Computed properties of Li2ZnGeTe4 (I-4)

This crystal was modelled from Cu2ZnGeTe4 (I-4) by replacing Cu by Li.

We optimised the atoms and lattice with plane-wave r2SCAN in our DFT code, keeping the symmetry. For comparison we relaxed it with the hybrid HSE06 (our DFT code), PBEsol (our DFT code) and the machine-learned potential PET-OMat-S.

Computing times, on virtual CPUs of a shared AMD EPYC server
Method | k-points | One run
r2SCAN (our DFT code) | 6×6×6 | 1.7 min on 1 CPU
PBEsol (our DFT code) | 6×6×6 | 53 s on 1 CPU
r2SCAN+SOC (our DFT code) | 6×6×6 | 2.1 min on 16 CPUs
SCAN+rVV10 (VASP) | 6×6×6 | not given
HISS (our DFT code) | 3×3×3 | 1.7 min on 1 CPU
HSE06 (our DFT code) | 3×3×3 | 89 s on 1 CPU
PET-OMat-S | n/a | under 1 s on 1 CPU
One run is the wall time to compute the 8-atom cell from scratch, at fixed geometry with those k-points, plus any analysis of its bands, orbitals and charges, which differs between methods. Semilocal runs correct the energies, forces and stresses of HISS (our DFT code) and HSE06 (our DFT code) for a coarse k-mesh, and a single run's time leaves them out.

Spin-orbit coupling is left out of the properties listed below, though the crystal holds Te. The HSE06 k-mesh is coarse, which can put its gap about 0.1 eV off.

Tetragonal, I-4 (No. 82), with a = 6.389 Å, c = 11.750 Å
Li 2a (0, 0, 0), 2d (1/2, 0, 1/4)
Zn 2b (0, 0, 1/2)
Ge 2c (0, 1/2, 1/4)
Te 8g (0.230, 0.258, 0.3768)

Li has 4 Te at 2.73 to 2.81 Å; Zn has 4 Te at 2.64 Å; Ge has 4 Te at 2.60 Å.

Property | r2SCAN | HSE06 | PBEsol | PET-OMat-S
Band gap (eV) | 1.30 | 1.80 | 0.93 | n/a
Formation energy (eV/atom) | −0.619 | −0.632 | −0.471 | −0.536
Volume per atom (Å³) | 29.98 | 29.94 | 29.14 | 30.70
Bulk modulus (GPa) | n/a | n/a | 29 | 26
Harmonic-mean electron mass (m_e) | n/a | n/a | 0.537 | n/a
Harmonic-mean hole mass (m_e) | 0.36 | 0.36 | 0.31 | n/a
Shear modulus (GPa) | n/a | n/a | 11 | 13
Debye temperature from elasticity (K) | n/a | n/a | 169 | 181
Highest TO phonon at Γ (cm⁻¹) | 332 | n/a | 345 | 318

In r2SCAN the gap is indirect; the valence edge is mainly Te p; the conduction edge is mainly Te p and Ge s.

At 0 K, r2SCAN finds no imaginary vibration at the zone centre.